Triclinic K2Sb2SSe3 from first principles

The starting structure is a calculated one from the Open Quantum Materials Database.

HSE06: hybrid DFT (our DFT code), gave the structure
r2SCAN: meta-GGA DFT (our DFT code), relaxed for itself
PET-OMAD-S: machine-learned potential, relaxed for itself
LAK: meta-GGA DFT (VASP), relaxed for itself

Computing times, on virtual CPUs of a shared AMD EPYC server
Method | k-points | One run
HSE06 (our DFT code) | 3×3×3 | 1.9 min on 1 CPU
r2SCAN (our DFT code) | 4×4×4 | 96 s on 1 CPU
LAK (VASP) | 4×4×4 | not given
DD-PBE0 (our DFT code) | 2×2×2 | 40 s on 1 CPU
PET-OMAD-S | n/a | under 1 s on 1 CPU
One run is the wall time to compute the 8-atom cell from scratch, at fixed geometry with those k-points, plus any analysis of its bands, orbitals and charges, which differs between methods. One run of DD-PBE0 (our DFT code) leaves out the run for its permittivity. Semilocal runs correct the energies, forces and stresses of HSE06 (our DFT code) for a coarse k-mesh, and a single run's time leaves them out.

Spin-orbit coupling is left out of the properties listed below, though the crystal holds Sb. The formation energy's elemental references include the S8 molecule. The HSE06 k-mesh is coarse, which can put its gap about 0.05 eV off.

Triclinic, P1 (No. 1), with a = 6.556 Å, b = 6.694 Å, c = 7.148 Å, α = 111.6°, β = 109.9°, γ = 94.1°
S (0.777, 0.632, 0.482)
K (0.997, 0.001, 0.999), (0.295, 0.718, 0.511)
Se (0.365, 0.241, 0.552), (0.519, 0.079, 0.043), (0.944, 0.496, 0.988)
Sb (0.569, 0.453, 0.022), (0.739, 0.284, 0.511)

Sb has 1 S at 2.42 to 2.82 and 3 Se at 2.56 to 2.91 Å.

At 0 K, HSE06 finds no imaginary vibration at the zone centre.

Property | HSE06 | r2SCAN | PET-OMAD-S | LAK
Band gap (eV) | 2.01 | 1.55 | n/a | 1.54
Formation energy (eV/atom) | −0.780 | −0.837 | −0.689 | −0.837
Volume per atom (Å³) | 33.42 | 32.71 | 31.19 | 33.10
Bulk modulus (GPa) | n/a | n/a | 16 | n/a
Harmonic-mean electron mass (m_e) | n/a | 0.434 | n/a | n/a
Harmonic-mean hole mass (m_e) | n/a | 1.08 | n/a | n/a

In HSE06 the gap is indirect. GAM in the program VASP disagrees on the harmonic-mean hole mass, giving 1.99 m_e. Local-orbital LDA in the program CP2K disagrees on the band gap, giving 0.86 eV.